Cubic CoRuAs from first principles

This crystal was built from CoNiAs (P-62m) by relaxing it anew from a structure of space group F-43m, then replacing Ni by Ru.

The geometry is from r2SCAN (VASP, 500 eV cutoff) under symmetry constraints. Values from PBEsol (VASP) and the machine-learned potential PET-OMat-S follow a separate relaxation.

Computing times, on virtual CPUs of a shared Intel Xeon server
Method | k-points | One run
r2SCAN (VASP) | 13×13×13 | not given
r2SCAN (GPAW) | 13×13×13 | 3.8 min on 2 CPUs
PBEsol (VASP) | 13×13×13 | not given
rSCAN (GPAW) | 13×13×13 | 5.9 min on 2 CPUs
MS-B86bl (VASP) | 13×13×13 | not given
PET-OMat-S | n/a | under 1 s on 1 CPU
PBEsol+DMFT (w2dynamics) | 18×18×18 | not given
One run is the wall time to compute the 3-atom cell from scratch, at fixed geometry with those k-points, plus any analysis of its bands, orbitals and charges, which differs between methods. DMFT's k-points and times are for primitive cells, which can have fewer atoms, and one run covers its bands and all the iterations of its loop.

r2SCAN tends to overstate a metal's moments. The density of states is a broadened average over interpolated bands, and can be 20% or more from the value at the Fermi level itself. Bulk CoRuAs was computed with parallel spins. At its relaxed geometry under PBEsol, the lower of two antiparallel starts ends within 15 meV per magnetic atom, so the true order is left open. That test may not hold for r2SCAN, which finds much larger moments.

The crystal is cubic, F-43m (No. 216), with a = 5.544 Å. Its sites are Co 4a (0, 0, 0); Ru 4b (0, 0, 1/2); As 4c (1/4, 1/4, 1/4).

At 0 K, PBEsol finds no imaginary vibration at the zone centre. In r2SCAN it is unstable against its elements.

Property | r2SCAN | PBEsol | PET-OMat-S
Formation energy (eV/atom) | 0.029 | −0.005 | 0.007
Spin moment per atom (μB) | 0.22 | 0.13 | n/a
Volume per atom (Å³) | 14.20 | 14.00 | 14.51
Bulk modulus (GPa) | 198 | 215 | 194
Density of states at E_F (states/eV per atom) | 1.21 | 1.34 | n/a

It has no band gap in r2SCAN, and the states at the Fermi level are mainly Co d and Ru d. With 17×17×17 k-points in place of 13×13×13, r2SCAN gives a spin moment per atom of 0.19 μB. The hybrid HSE06 in the program VASP has no result, as it failed a test of convergence. RPA@PBEsol in the program VASP has no result, as its orbitals don't keep the cell's spin state. Dynamical mean-field theory (PBEsol+DMFT in w2dynamics; U = 7.3 eV and J = 0.88 eV on Co d; U = 4.7 eV and J = 0.62 eV on Ru d; a static U of 2 eV on As p) describes the paramagnet at 600 K. Such results depend on U and J, and some true Mott insulators stay metals. The paramagnet is a Fermi liquid. It has a mass enhancement of 1.5 and no large unscreened d moment.